Magnetic moments of HoFeIr2C2 (P-62m)

The starting structure is that of TiCrIr2B2 (P-62m), with Ti replaced by Ho, Cr replaced by Fe, and B replaced by C.

Method
VASP relaxed the atoms and the lattice in PBE, with PBE PAW potentials (C, Fe_pv, Ho_3, Ir), a 520 eV cutoff, Gaussian smearing of 0.1 eV and 4×4×8 k-points along the computed cell's own vectors. The spins are collinear and spin–orbit coupling is left out, so no moment has an orbital part. An atom's moment is the part within a sphere round it, so the atoms' moments needn't add up to the cell's. In a test, such moments on V to Ni lay typically 0.2 to 0.4 μB from measured ordered moments. In a test, a search of spin orders like the one below ended with antiparallel spins for three in four known antiferromagnets, and with parallel ones for seven in eight ferromagnets.

Computing times, on virtual CPUs of a shared Intel Xeon server
Method | k-points | Work | Runs | Total CPU time
PBE (VASP) | 4×4×8 | 1 cell of 18 atoms, relaxed | 5 | 2.2 h
A total includes any relaxation, mostly from another method's geometry, and further runs for band edges, spin states, other properties or references, whose cells and meshes can differ.

A machine-learned potential finds that the relaxed structure, once disturbed, distorts and gains about 145 meV per atom or more. The 4f electrons of Ho are frozen in the core, as in Ho³⁺, so no computed moment includes theirs. By Hund's rules the free ion has 10 μB, from spin and orbit together, and a crystal's field can lower that. The PBE formation energy is against the pure elements, each relaxed by the same method, and has no fitted corrections. In a test on known compounds, such values lay typically 0.05 eV per atom from measured enthalpies, and over 0.18 in one case of ten.

Structure
The crystal is hexagonal (P-62m). Its 18-atom cell in extended XYZ format, in Å:
18
Lattice="8.4682 0 0 -4.2341 7.3336 0 0 0 3.5487" pbc="T T T"
C 0 0 1.774
C -0.759 1.314 1.774
C 1.518 0 1.774
C 3.475 6.019 1.774
C 4.234 2.445 0
C 0 4.889 0
Fe 6.958 0 0
Fe 0.755 1.308 0
Fe -3.479 6.026 0
Ho -1.777 3.078 0
Ho 3.554 0 0
Ho 2.457 4.256 0
Ir 5.412 1.371 1.774
Ir 2.715 1.961 1.774
Ir 4.575 4.002 1.774
Ir 0.341 3.332 1.774
Ir 1.178 5.963 1.774
Ir -1.519 5.372 1.774

Spin moments in μB, without the 4f electrons of Ho, in the same order of atoms:
PBE: 0.02 −0.02 −0.02 −0.02 −0.03 −0.03 2.27 2.27 2.27 −0.07 −0.07 −0.07 0.02 0.02 0.02 0.02 0.02 0.02

Results
Property | Method and value
Net spin moment of the 18-atom cell, without the 4f electrons of Ho | PBE gives 6.58 μB
Formation energy | PBE gives 0.179 eV/atom
Volume | PBE gives 12.24 Å³ per atom

In PBE the state given has parallel spins, and no gap or one of under 0.1 eV. Its spins started with sizes of 3 μB on Fe. The crystal was first relaxed from a start with parallel spins, and one other pattern of signs was then tried at that geometry. The first state is the one given. The other had antiparallel spins that don't cancel, with a net moment of 2.54 μB for this cell, and lay 130 meV per atom of Fe above it. An order that wasn't tried may lie lower. The relaxation kept the symmetry of the atoms and their starting spins. Any distortions of under 0.02 Å were then averaged out.

As the formation energy is positive, the crystal is unstable against its elements in this method.